Trigonal MgHgZn2Se4 from first principles

This crystal was derived from MgHgZn2S4 (R3m; itself made from ZnS by substitution) by replacing S by Se.

Our DFT code relaxed the cell in r2SCAN, with our DFT code's soft PAW datasets, plane waves to 500 eV, Gaussian smearing of 0.02 eV. That geometry also served for the hybrid HSE06 (our DFT code).

Computing times, on virtual CPUs of a shared AMD EPYC server
Method | k-points | One run
r2SCAN (our DFT code) | 8×8×8 | 2.2 min on 1 CPU
r2SCAN-L (VASP) | 8×8×8 | not given
mBJ (VASP) | 8×8×8 | not given
HSE06 (our DFT code) | 4×4×4 | 64 s on 2 CPUs
r2SCAN0+SOC (our DFT code) | 4×4×4 | 4.9 min on 8 CPUs
One run is the wall time to compute the 8-atom cell from scratch, at fixed geometry with those k-points, plus any analysis of its bands, orbitals and charges, which differs between methods.

Spin-orbit coupling is left out of the properties listed below, though the crystal holds Hg. For the thermal conductivity, force constants were fitted to randomly displaced supercells, with k-meshes of their own, for the phonons' Boltzmann equation with three-phonon, four-phonon and isotope scattering. The crystal is perfect, ordered and at its 0 K volume, and conduction and scattering by electrons are left out. With r2SCAN or PBEsol, half of about 90 measured crystals came within a fifth and nine in ten within a factor of 2, not counting the softest and most anharmonic, for which no value is given. Heat that tunnels between modes is added, by Wigner's formula. A random alloy can conduct several times less than an ordered one, and tens of times less if its masses differ widely. A learned potential lacks long-range dipole forces, and is typically 10 to 25% from DFT.

Property | r2SCAN | HSE06
Band gap (eV) | 0.84 | 1.32
Formation energy (eV/atom) | −0.825 | n/a
Volume per atom (Å³) | 25.23 | n/a
Mean lattice thermal conductivity at 300 K (W/(m K)) | 1.89 | n/a

In r2SCAN the gap is direct; the valence edge is mainly Se p; the conduction edge is mainly Zn s, Se s and Hg s. r2SCAN0 typically makes a semiconductor's gap 0.7 eV too wide. The hybrid r2SCAN0+SOC in our DFT code disagrees on the band gap, giving 2.08 eV. Local-orbital LDA in the program CP2K disagrees on the band gap, giving 0.26 eV.

At 0 K, r2SCAN finds no imaginary vibration at the zone centre.

The crystal is trigonal (R3m). Its primitive cell in POSCAR format:
MgHgZn2Se4
1.0
-4.1369 0 0
2.0685 -3.5827 0
2.0685 1.1942 13.6169
Mg Se Zn Hg
1 4 2 1
Direct
0.9943 0.9972 0.9915
0.7034 0.3517 0.0551
0.2203 0.1101 0.3304
0.0436 0.5218 0.5654
0.868 0.934 0.8019
0.1637 0.5818 0.7455
0.3405 0.1702 0.5107
0.8328 0.4164 0.2491